Relaxed structures: V3Pt

In V3Pt, every Pt atom was replaced by Ga or Pb. Each began in the structure of V3Pt, and the atoms and the lattice relaxed within its symmetry.

V3Pt (Pm-3n), relaxed in rVV10 (Quantum ESPRESSO):
{"group": "Pm-3n", "cell": {"a": 4.835}, "sites": [["Pt", "2a", 0, 0, 0], ["V", "6c", 0, 0.5, 0.25]]}

V3Pt (Pm-3n), relaxed in SCAN (VASP):
{"group": "Pm-3n", "cell": {"a": 4.761}, "sites": [["Pt", "2a", 0, 0, 0], ["V", "6c", 0, 0.5, 0.25]]}

V3Pt (Pm-3n), relaxed in mBEEF (VASP):
{"group": "Pm-3n", "cell": {"a": 4.752}, "sites": [["Pt", "2a", 0, 0, 0], ["V", "6c", 0, 0.5, 0.25]]}

V3Ga (Pm-3n), relaxed in rVV10 (Quantum ESPRESSO):
{"group": "Pm-3n", "cell": {"a": 4.796}, "sites": [["Ga", "2a", 0, 0, 0], ["V", "6c", 0, 0.5, 0.25]]}

V3Ga (Pm-3n), relaxed in SCAN (VASP):
{"group": "Pm-3n", "cell": {"a": 4.745}, "sites": [["Ga", "2a", 0, 0, 0], ["V", "6c", 0, 0.5, 0.25]]}

V3Pb (Pm-3n), relaxed in SCAN (VASP):
{"group": "Pm-3n", "cell": {"a": 4.981}, "sites": [["Pb", "2a", 0, 0, 0], ["V", "6c", 0, 0.5, 0.25]]}

V3Pb (Pm-3n), relaxed in mBEEF (VASP):
{"group": "Pm-3n", "cell": {"a": 4.982}, "sites": [["Pb", "2a", 0, 0, 0], ["V", "6c", 0, 0.5, 0.25]]}

V3Pb (Pm-3n), relaxed in HISS (our DFT code):
{"group": "Pm-3n", "cell": {"a": 4.943}, "sites": [["Pb", "2a", 0, 0, 0], ["V", "6c", 0, 0.5, 0.25]]}

V3Pb (Pm-3n), relaxed in BLYP (SIESTA):
{"group": "Pm-3n", "cell": {"a": 5.105}, "sites": [["Pb", "2a", 0, 0, 0], ["V", "6c", 0, 0.5, 0.25]]}

V3Pb (Pm-3n), held on the lattice of V3Pt, relaxed in r2SCAN (our DFT code):
{"group": "Pm-3n", "cell": {"a": 4.783}, "sites": [["Pb", "2a", 0, 0, 0], ["V", "6c", 0, 0.5, 0.25]]}

V3Pb (Pm-3n), held on the lattice of V3Pt, relaxed in PBEsol (our DFT code):
{"group": "Pm-3n", "cell": {"a": 4.754}, "sites": [["Pb", "2a", 0, 0, 0], ["V", "6c", 0, 0.5, 0.25]]}

V3Pb (Pm-3n), held on the lattice of V3Pt, relaxed in rVV10 (Quantum ESPRESSO):
{"group": "Pm-3n", "cell": {"a": 4.835}, "sites": [["Pb", "2a", 0, 0, 0], ["V", "6c", 0, 0.5, 0.25]]}

V3Pb (Pm-3n), held on the lattice of V3Pt, relaxed in SCAN (VASP):
{"group": "Pm-3n", "cell": {"a": 4.761}, "sites": [["Pb", "2a", 0, 0, 0], ["V", "6c", 0, 0.5, 0.25]]}

V3Pb (Pm-3n), held on the lattice of V3Pt, relaxed in mBEEF (VASP):
{"group": "Pm-3n", "cell": {"a": 4.752}, "sites": [["Pb", "2a", 0, 0, 0], ["V", "6c", 0, 0.5, 0.25]]}

V3Pb (Pm-3n), held on the lattice of V3Pt, relaxed in HISS (our DFT code):
{"group": "Pm-3n", "cell": {"a": 4.753}, "sites": [["Pb", "2a", 0, 0, 0], ["V", "6c", 0, 0.5, 0.25]]}

V3Pb (Pm-3n), held on the lattice of V3Pt, relaxed in HSE06 (our DFT code):
{"group": "Pm-3n", "cell": {"a": 4.764}, "sites": [["Pb", "2a", 0, 0, 0], ["V", "6c", 0, 0.5, 0.25]]}
